Crystal record: Li4V3SbO8 (C2/m)

The starting structure is that of Li4BiNi3O8 (R-3m), with Ni replaced by V, and Bi replaced by Sb.

VASP relaxed the atoms and the lattice in PBE+U, with PBE PAW potentials (Li_sv, O, V_pv, Sb), a 520 eV cutoff, Gaussian smearing of 0.05 eV, U = 3.25 eV on V d and 5×5×5 k-points along the computed cell's own vectors. r2SCAN was run once at that geometry, with no U, from the same starting spins. The spins are collinear and spin–orbit coupling is left out, so no moment has an orbital part. An atom's moment is the part within a sphere round it, so the atoms' moments needn't add up to the cell's. In a test, such moments on V to Ni lay typically 0.2 to 0.4 μB from measured ordered moments. In a test, a search of spin orders like the one below ended with antiparallel spins for three in four known antiferromagnets, and with parallel ones for seven in eight ferromagnets.

Computing times, on virtual CPUs of a shared server
Method | k-points | Work | Runs | Total CPU time
PBE+U (VASP) | 5×5×5 | 1 cell of 16 atoms, relaxed | 9 | 2.4 h
r2SCAN (VASP) | 5×5×5 | 1 cell of 16 atoms, fixed geometry | 1 | 82 min
A total includes any relaxation, mostly from another method's geometry, and further runs for band edges, spin states, other properties or references, whose cells and meshes can differ.

A machine-learned potential finds that the relaxed structure, once disturbed, distorts and gains about 7 meV per atom or more. The PBE+U formation energy is against the pure elements, each relaxed by the same method but with no U on V. It includes the fitted corrections of Wang et al. (2021) that the Materials Project uses: −0.687 eV for each O and −1.700 eV for each V. In a test on known compounds, such values lay typically 0.05 eV per atom from measured enthalpies, and over 0.18 in one case of ten. It doesn't show whether the crystal is stable against other compounds.

Net spin moment of the 16-atom cell: PBE+U gives 2.00 μB, r2SCAN gives 2.00 μB
Formation energy: PBE+U gives −2.233 eV/atom
Volume: PBE+U gives 10.32 Å³ per atom

In PBE+U the state given has antiparallel spins that don't cancel, and a gap at the computed k-points. Its spins started with sizes of 3 μB on V. The crystal was first relaxed from a start with parallel spins, and one other pattern of signs was then tried at that geometry. That lay 6 meV per atom of V below the first state, so it was relaxed in its turn and is the one given. The first had parallel spins, with a net moment of 6.00 μB for this cell. So small a difference leaves the true order open. The relaxation kept the symmetry of the atoms and their starting spins. Any distortions of under 0.02 Å were then averaged out. The crystal started in the space group R-3m and ended in C2/m. That change may belong to this one state at 0 K, and need not be seen in a sample.

The crystal is monoclinic (C2/m). Its 16-atom cell in extended XYZ format, in Å:
16
Lattice="3.1265 1.7868 4.9439 -3.0849 1.7811 4.9197 0.0159 -3.601 4.9439" pbc="T T T"
Li -1.542 0.891 2.46
Li 0.008 -1.801 2.472
Li 1.563 0.893 2.472
Li 0.029 -0.017 7.404
O -1.416 0.817 6.092
O 0.049 -1.685 6.082
O 1.484 0.8 6.082
O 0.097 -0.056 11.013
O -0.04 0.023 3.794
O -1.426 -0.834 8.726
O 0.009 1.652 8.726
O 1.473 -0.85 8.715
V -1.535 -0.91 4.932
V 0.021 1.784 4.932
V 1.571 -0.907 4.944
Sb 0 0 0

Spin moments in μB, in the same order of atoms:
PBE+U: 0.00 0.00 0.00 0.00 0.00 0.02 0.02 −0.01 −0.01 0.02 0.02 0.00 1.88 1.88 −1.94 0.01
r2SCAN: 0.00 0.00 0.00 0.00 −0.05 0.00 0.00 −0.01 −0.01 0.00 0.00 −0.05 1.95 1.95 −1.88 −0.04